Relaxed structures: Si4Ge3Sn

In Si4Ge3Sn at 1 GPa, every Si atom was replaced by V or Pb. Each began in the structure of Si4Ge3Sn, and the atoms and the lattice relaxed at 1 GPa within its symmetry.

Si4Ge3Sn (Amm2), at 1 GPa, relaxed in r2SCAN (VASP):
{"group": "Amm2", "cell": {"a": 3.981, "b": 7.996, "c": 11.291}, "sites": [["Ge", "2b", 0.5, 0, 0.635], ["Ge", "4e", 0.5, 0.2476, 0.2515], ["Si", "2a", 0, 0, 0.9994], ["Si", "2b", 0.5, 0, 0.1221], ["Si", "4d", 0, 0.2373, 0.872], ["Sn", "2a", 0, 0, 0.4966]]}

Si4Ge3Sn (Amm2), at 1 GPa, relaxed in LDA (GPAW):
{"group": "Amm2", "cell": {"a": 3.948, "b": 7.934, "c": 11.203}, "sites": [["Ge", "2b", 0.5, 0, 0.6349], ["Ge", "4e", 0.5, 0.2471, 0.2513], ["Si", "2a", 0, 0, 0.9996], ["Si", "2b", 0.5, 0, 0.1219], ["Si", "4d", 0, 0.2374, 0.8722], ["Sn", "2a", 0, 0, 0.4964]]}

Si4Ge3Sn (Amm2), at 1 GPa, relaxed in GAM (VASP):
{"group": "Amm2", "cell": {"a": 4.022, "b": 8.08, "c": 11.409}, "sites": [["Ge", "2b", 0.5, 0, 0.6343], ["Ge", "4e", 0.5, 0.2468, 0.2522], ["Si", "2a", 0, 0, 0.9995], ["Si", "2b", 0.5, 0, 0.1207], ["Si", "4d", 0, 0.2358, 0.8731], ["Sn", "2a", 0, 0, 0.4949]]}

Si4Ge3Sn (Amm2), at 1 GPa, relaxed in rSCAN (VASP):
{"group": "Amm2", "cell": {"a": 3.987, "b": 8.007, "c": 11.305}, "sites": [["Ge", "2b", 0.5, 0, 0.635], ["Ge", "4e", 0.5, 0.2475, 0.2515], ["Si", "2a", 0, 0, 0.9993], ["Si", "2b", 0.5, 0, 0.1218], ["Si", "4d", 0, 0.237, 0.8721], ["Sn", "2a", 0, 0, 0.4968]]}

Pb4Ge3Sn (Amm2), at 1 GPa, relaxed in r2SCAN (VASP):
{"group": "Amm2", "cell": {"a": 4.467, "b": 9.023, "c": 12.964}, "sites": [["Ge", "2b", 0.5, 0, 0.6317], ["Ge", "4e", 0.5, 0.2327, 0.7434], ["Pb", "2a", 0, 0, 0.9989], ["Pb", "2b", 0.5, 0, 0.1409], ["Pb", "4d", 0, 0.2455, 0.3649], ["Sn", "2a", 0, 0, 0.5118]]}

Pb4Ge3Sn (Amm2), at 1 GPa, relaxed in PBEsol (VASP):
{"group": "Amm2", "cell": {"a": 4.434, "b": 9.001, "c": 12.92}, "sites": [["Ge", "2b", 0.5, 0, 0.6314], ["Ge", "4e", 0.5, 0.2323, 0.7431], ["Pb", "2a", 0, 0, 0.9987], ["Pb", "2b", 0.5, 0, 0.1422], ["Pb", "4d", 0, 0.2449, 0.365], ["Sn", "2a", 0, 0, 0.5115]]}

Pb4Ge3Sn (Amm2), at 1 GPa, relaxed in LDA (GPAW):
{"group": "Amm2", "cell": {"a": 4.398, "b": 8.891, "c": 12.732}, "sites": [["Ge", "2b", 0.5, 0, 0.6318], ["Ge", "4e", 0.5, 0.2339, 0.7436], ["Pb", "2a", 0, 0, 0.9983], ["Pb", "2b", 0.5, 0, 0.1406], ["Pb", "4d", 0, 0.2443, 0.3651], ["Sn", "2a", 0, 0, 0.5119]]}

Pb4Ge3Sn (Amm2), at 1 GPa, relaxed in GAM (VASP):
{"group": "Amm2", "cell": {"a": 4.637, "b": 9.38, "c": 13.524}, "sites": [["Ge", "2b", 0.5, 0, 0.6326], ["Ge", "4e", 0.5, 0.2334, 0.7434], ["Pb", "2a", 0, 0, 0.9978], ["Pb", "2b", 0.5, 0, 0.1401], ["Pb", "4d", 0, 0.2449, 0.3648], ["Sn", "2a", 0, 0, 0.513]]}

Pb4Ge3Sn (Amm2), at 1 GPa, relaxed in rSCAN (VASP):
{"group": "Amm2", "cell": {"a": 4.48, "b": 9.038, "c": 12.969}, "sites": [["Ge", "2b", 0.5, 0, 0.6319], ["Ge", "4e", 0.5, 0.2331, 0.7434], ["Pb", "2a", 0, 0, 0.9987], ["Pb", "2b", 0.5, 0, 0.1395], ["Pb", "4d", 0, 0.2459, 0.3655], ["Sn", "2a", 0, 0, 0.512]]}
